Relaxed structures: Si7C

In Si7C, one Si atom in 28 (next to 1 C) was replaced by N or Ge. All runs used one cell of 32 atoms, in which the atoms and the lattice relaxed.

N substituting for Si (next to 1 C) in Si7C (P-43m), 1 in 28, relaxed in PBEsol (VASP):
{"group": "R3m", "cell": {"a": 14.321, "c": 9.116}, "sites": [["C", "3a", 0, 0, 0.806], ["C", "9b", 0.1675, 0.3351, 0.0844], ["N", "3a", 0, 0, 0.4127], ["Si", "9b", 0.0011, 0.5006, 0.5325], ["Si", "9b", 0.0716, 0.1432, 0.4065], ["Si", "9b", 0.0938, 0.1876, 0.1572], ["Si", "9b", 0.1482, 0.0741, 0.8354], ["Si", "9b", 0.1693, 0.0847, 0.0887], ["Si", "18c", 0.0846, 0.4138, 0.418], ["Si", "18c", 0.1008, 0.4166, 0.1599]]}

Ge substituting for Si (next to 1 C) in Si7C (P-43m), 1 in 28, relaxed in PBEsol (VASP):
{"group": "R3m", "cell": {"a": 14.619, "c": 8.962}, "sites": [["C", "3a", 0, 0, 0.756], ["C", "9b", 0.1668, 0.3336, 0.0823], ["Ge", "3a", 0, 0, 0.5202], ["Si", "9b", 0.0855, 0.171, 0.4149], ["Si", "9b", 0.0925, 0.1849, 0.1572], ["Si", "9b", 0.1492, 0.0746, 0.8263], ["Si", "9b", 0.1667, 0.0833, 0.0844], ["Si", "9b", 0.1667, 0.3334, 0.8591], ["Si", "18c", 0, 0.2497, 0.7502], ["Si", "18c", 0.0915, 0.4072, 0.1583]]}
